Relaxed structures: Ta4Ga3Al

A uniaxial stress strained Ta4Ga3Al along [001]. Positive strain is tensile. Indices refer to the conventional cell of the ordered crystal (Pmm2). The atoms and the rest of the lattice relaxed, so that the only stress is the imposed one.

Ta4Ga3Al (Pmm2), relaxed in HISS+SOC:
{"group": "Pmm2", "cell": {"a": 3.485, "b": 3.747, "c": 9.872}, "sites": [["Al", "1d", 0.5, 0.5, 0.0687], ["Ga", "1a", 0, 0, 0.7222], ["Ga", "1b", 0, 0.5, 0.5678], ["Ga", "1c", 0.5, 0, 0.2227], ["Ta", "1a", 0, 0, 0.987], ["Ta", "1b", 0, 0.5, 0.3032], ["Ta", "1c", 0.5, 0, 0.4875], ["Ta", "1d", 0.5, 0.5, 0.803]]}

Ta4Ga3Al (Pmm2), +0.5% uniaxial strain along [001], relaxed in r2SCAN:
{"group": "Pmm2", "cell": {"a": 3.463, "b": 3.764, "c": 9.988}, "sites": [["Al", "1d", 0.5, 0.5, 0.0697], ["Ga", "1a", 0, 0, 0.7215], ["Ga", "1b", 0, 0.5, 0.5683], ["Ga", "1c", 0.5, 0, 0.2223], ["Ta", "1a", 0, 0, 0.9847], ["Ta", "1b", 0, 0.5, 0.305], ["Ta", "1c", 0.5, 0, 0.4857], ["Ta", "1d", 0.5, 0.5, 0.805]]}

Ta4Ga3Al (Pmm2), +0.5% uniaxial strain along [001], relaxed in PBEsol:
{"group": "Pmm2", "cell": {"a": 3.432, "b": 3.758, "c": 9.969}, "sites": [["Al", "1d", 0.5, 0.5, 0.0697], ["Ga", "1a", 0, 0, 0.7213], ["Ga", "1b", 0, 0.5, 0.5685], ["Ga", "1c", 0.5, 0, 0.2224], ["Ta", "1a", 0, 0, 0.9839], ["Ta", "1b", 0, 0.5, 0.3058], ["Ta", "1c", 0.5, 0, 0.4852], ["Ta", "1d", 0.5, 0.5, 0.8055]]}

Ta4Ga3Al (Pmm2), +0.5% uniaxial strain along [001], relaxed in HSE06:
{"group": "Pmm2", "cell": {"a": 3.454, "b": 3.769, "c": 10.023}, "sites": [["Al", "1d", 0.5, 0.5, 0.0695], ["Ga", "1a", 0, 0, 0.7217], ["Ga", "1b", 0, 0.5, 0.5684], ["Ga", "1c", 0.5, 0, 0.222], ["Ta", "1a", 0, 0, 0.9842], ["Ta", "1b", 0, 0.5, 0.3058], ["Ta", "1c", 0.5, 0, 0.4846], ["Ta", "1d", 0.5, 0.5, 0.8061]]}

Ta4Ga3Al (Pmm2), +0.5% uniaxial strain along [001], relaxed in HISS+SOC:
{"group": "Pmm2", "cell": {"a": 3.473, "b": 3.749, "c": 9.922}, "sites": [["Al", "1d", 0.5, 0.5, 0.069], ["Ga", "1a", 0, 0, 0.722], ["Ga", "1b", 0, 0.5, 0.5681], ["Ga", "1c", 0.5, 0, 0.2225], ["Ta", "1a", 0, 0, 0.9861], ["Ta", "1b", 0, 0.5, 0.3041], ["Ta", "1c", 0.5, 0, 0.4866], ["Ta", "1d", 0.5, 0.5, 0.8039]]}

Ta4Ga3Al (Pmm2), +1% uniaxial strain along [001], relaxed in r2SCAN:
{"group": "Pmm2", "cell": {"a": 3.454, "b": 3.764, "c": 10.038}, "sites": [["Al", "1d", 0.5, 0.5, 0.0699], ["Ga", "1a", 0, 0, 0.7212], ["Ga", "1b", 0, 0.5, 0.5686], ["Ga", "1c", 0.5, 0, 0.2221], ["Ta", "1a", 0, 0, 0.9838], ["Ta", "1b", 0, 0.5, 0.3058], ["Ta", "1c", 0.5, 0, 0.4849], ["Ta", "1d", 0.5, 0.5, 0.8059]]}

Ta4Ga3Al (Pmm2), +1% uniaxial strain along [001], relaxed in PBEsol:
{"group": "Pmm2", "cell": {"a": 3.422, "b": 3.758, "c": 10.019}, "sites": [["Al", "1d", 0.5, 0.5, 0.07], ["Ga", "1a", 0, 0, 0.7211], ["Ga", "1b", 0, 0.5, 0.5687], ["Ga", "1c", 0.5, 0, 0.2222], ["Ta", "1a", 0, 0, 0.9829], ["Ta", "1b", 0, 0.5, 0.3067], ["Ta", "1c", 0.5, 0, 0.4844], ["Ta", "1d", 0.5, 0.5, 0.8064]]}

Ta4Ga3Al (Pmm2), +1% uniaxial strain along [001], relaxed in HSE06:
{"group": "Pmm2", "cell": {"a": 3.446, "b": 3.768, "c": 10.072}, "sites": [["Al", "1d", 0.5, 0.5, 0.0697], ["Ga", "1a", 0, 0, 0.7215], ["Ga", "1b", 0, 0.5, 0.5686], ["Ga", "1c", 0.5, 0, 0.2218], ["Ta", "1a", 0, 0, 0.9833], ["Ta", "1b", 0, 0.5, 0.3066], ["Ta", "1c", 0.5, 0, 0.4838], ["Ta", "1d", 0.5, 0.5, 0.8069]]}

Ta4Ga3Al (Pmm2), +1% uniaxial strain along [001], relaxed in HISS+SOC:
{"group": "Pmm2", "cell": {"a": 3.46, "b": 3.752, "c": 9.972}, "sites": [["Al", "1d", 0.5, 0.5, 0.0693], ["Ga", "1a", 0, 0, 0.7217], ["Ga", "1b", 0, 0.5, 0.5684], ["Ga", "1c", 0.5, 0, 0.2222], ["Ta", "1a", 0, 0, 0.9851], ["Ta", "1b", 0, 0.5, 0.3051], ["Ta", "1c", 0.5, 0, 0.4857], ["Ta", "1d", 0.5, 0.5, 0.8049]]}

Ta4Ga3Al (Pmm2), +1.5% uniaxial strain along [001], relaxed in r2SCAN:
{"group": "Pmm2", "cell": {"a": 3.445, "b": 3.762, "c": 10.088}, "sites": [["Al", "1d", 0.5, 0.5, 0.0702], ["Ga", "1a", 0, 0, 0.721], ["Ga", "1b", 0, 0.5, 0.5687], ["Ga", "1c", 0.5, 0, 0.222], ["Ta", "1a", 0, 0, 0.9829], ["Ta", "1b", 0, 0.5, 0.3067], ["Ta", "1c", 0.5, 0, 0.484], ["Ta", "1d", 0.5, 0.5, 0.8068]]}

Ta4Ga3Al (Pmm2), +1.5% uniaxial strain along [001], relaxed in PBEsol:
{"group": "Pmm2", "cell": {"a": 3.413, "b": 3.758, "c": 10.068}, "sites": [["Al", "1d", 0.5, 0.5, 0.0702], ["Ga", "1a", 0, 0, 0.7208], ["Ga", "1b", 0, 0.5, 0.5689], ["Ga", "1c", 0.5, 0, 0.2221], ["Ta", "1a", 0, 0, 0.982], ["Ta", "1b", 0, 0.5, 0.3075], ["Ta", "1c", 0.5, 0, 0.4835], ["Ta", "1d", 0.5, 0.5, 0.8073]]}

Ta4Ga3Al (Pmm2), +1.5% uniaxial strain along [001], relaxed in HSE06:
{"group": "Pmm2", "cell": {"a": 3.438, "b": 3.767, "c": 10.122}, "sites": [["Al", "1d", 0.5, 0.5, 0.0699], ["Ga", "1a", 0, 0, 0.7213], ["Ga", "1b", 0, 0.5, 0.5688], ["Ga", "1c", 0.5, 0, 0.2217], ["Ta", "1a", 0, 0, 0.9825], ["Ta", "1b", 0, 0.5, 0.3074], ["Ta", "1c", 0.5, 0, 0.483], ["Ta", "1d", 0.5, 0.5, 0.8077]]}

Ta4Ga3Al (Pmm2), +1.5% uniaxial strain along [001], relaxed in HISS+SOC:
{"group": "Pmm2", "cell": {"a": 3.447, "b": 3.755, "c": 10.021}, "sites": [["Al", "1d", 0.5, 0.5, 0.0696], ["Ga", "1a", 0, 0, 0.7214], ["Ga", "1b", 0, 0.5, 0.5687], ["Ga", "1c", 0.5, 0, 0.222], ["Ta", "1a", 0, 0, 0.984], ["Ta", "1b", 0, 0.5, 0.306], ["Ta", "1c", 0.5, 0, 0.4848], ["Ta", "1d", 0.5, 0.5, 0.8058]]}

Ta4Ga3Al (Pmm2), +1.5% uniaxial strain along [001], other dimensions held, relaxed in r2SCAN:
{"group": "Pmm2", "cell": {"a": 3.471, "b": 3.765, "c": 10.088}, "sites": [["Al", "1d", 0.5, 0.5, 0.0699], ["Ga", "1a", 0, 0, 0.7213], ["Ga", "1b", 0, 0.5, 0.5684], ["Ga", "1c", 0.5, 0, 0.2224], ["Ta", "1a", 0, 0, 0.9834], ["Ta", "1b", 0, 0.5, 0.3061], ["Ta", "1c", 0.5, 0, 0.4845], ["Ta", "1d", 0.5, 0.5, 0.8063]]}

Ta4Ga3Al (Pmm2), +1.5% uniaxial strain along [001], other dimensions held, relaxed in PBEsol:
{"group": "Pmm2", "cell": {"a": 3.44, "b": 3.759, "c": 10.068}, "sites": [["Al", "1d", 0.5, 0.5, 0.0699], ["Ga", "1a", 0, 0, 0.7212], ["Ga", "1b", 0, 0.5, 0.5685], ["Ga", "1c", 0.5, 0, 0.2225], ["Ta", "1a", 0, 0, 0.9825], ["Ta", "1b", 0, 0.5, 0.307], ["Ta", "1c", 0.5, 0, 0.4841], ["Ta", "1d", 0.5, 0.5, 0.8067]]}

Ta4Ga3Al (Pmm2), +1.5% uniaxial strain along [001], other dimensions held, relaxed in HSE06:
{"group": "Pmm2", "cell": {"a": 3.463, "b": 3.769, "c": 10.122}, "sites": [["Al", "1d", 0.5, 0.5, 0.0696], ["Ga", "1a", 0, 0, 0.7216], ["Ga", "1b", 0, 0.5, 0.5684], ["Ga", "1c", 0.5, 0, 0.2221], ["Ta", "1a", 0, 0, 0.983], ["Ta", "1b", 0, 0.5, 0.3069], ["Ta", "1c", 0.5, 0, 0.4835], ["Ta", "1d", 0.5, 0.5, 0.8072]]}

Ta4Ga3Al (Pmm2), +1.5% uniaxial strain along [001], other dimensions held, relaxed in HISS+SOC:
{"group": "Pmm2", "cell": {"a": 3.484, "b": 3.748, "c": 10.021}, "sites": [["Al", "1d", 0.5, 0.5, 0.0691], ["Ga", "1a", 0, 0, 0.7219], ["Ga", "1b", 0, 0.5, 0.5681], ["Ga", "1c", 0.5, 0, 0.2226], ["Ta", "1a", 0, 0, 0.9848], ["Ta", "1b", 0, 0.5, 0.3052], ["Ta", "1c", 0.5, 0, 0.4856], ["Ta", "1d", 0.5, 0.5, 0.805]]}
